Tetragonal CaHf2Pt3 from first principles

CaHf2Pt3 was derived from CaSc2Pt3 (P4/mmm) by replacing Sc by Hf.

VASP relaxed the cell in r2SCAN, with PBE PAW potentials (Ca_sv, Hf_pv, Pt), a 450 eV cutoff, Gaussian smearing of 0.1 eV. That geometry also served for the hybrid HSE06 (VASP) and RPA@r2SCAN (VASP). A copy was also relaxed with PBEsol (VASP).

Computing times, on virtual CPUs of a shared Intel Xeon server
Method | k-points | One run
r2SCAN (VASP) | 11×11×4 | not given
r2SCAN (GPAW) | 11×11×4 | 1.8 min on 8 CPUs
PBEsol (VASP) | 11×11×4 | not given
LAK (VASP) | 11×11×4 | not given
HSE06 (VASP) | 10×10×4 | not given
RPA@r2SCAN (VASP) | n/a | not given
One run is the wall time to compute the 6-atom cell from scratch, at fixed geometry with those k-points, plus any analysis of its bands, orbitals and charges, which differs between methods. HSE06 (VASP) takes its exact exchange from every second k-point along each axis. The RPA's time for a cell covers about twenty starts of its program, on the primitive cell and several k-meshes, which count as one run.

The RPA's numerical error is about 5 meV per atom in a crystal with a clear gap and 15 in one without, or at times three times that, so it doesn't resolve smaller differences. HSE06 tends to make a metal's bands too wide and its moments too large, so a GGA is often nearer to measurement. The density of states is a broadened average over interpolated bands, and can be 20% or more from the value at the Fermi level itself.

The crystal is tetragonal, P4/mmm (No. 123), with a = 3.365 Å, c = 10.391 Å. Its sites are Ca 1a (0, 0, 0); Hf 2g (0, 0, 0.3401); Pt 1d (1/2, 1/2, 1/2), 2h (1/2, 1/2, 0.2115).

At 0 K, the machine-learned potential PET-OMat-S finds it unstable, with imaginary vibration in a supercell of 24 atoms (down to 40i cm⁻¹).

Property | Method and value
Formation energy (eV/atom) | r2SCAN gives −1.113, PBEsol gives −1.005, RPA@r2SCAN gives −0.999
Volume per atom (Å³) | r2SCAN gives 19.61, PBEsol gives 19.23
Density of states at E_F (states/eV per atom) | r2SCAN gives 0.54, HSE06 gives 0.40, PBEsol gives 0.59

It has no band gap in r2SCAN, and the states at the Fermi level are mainly Pt d, Hf d and Pt p. It has none in HSE06 either.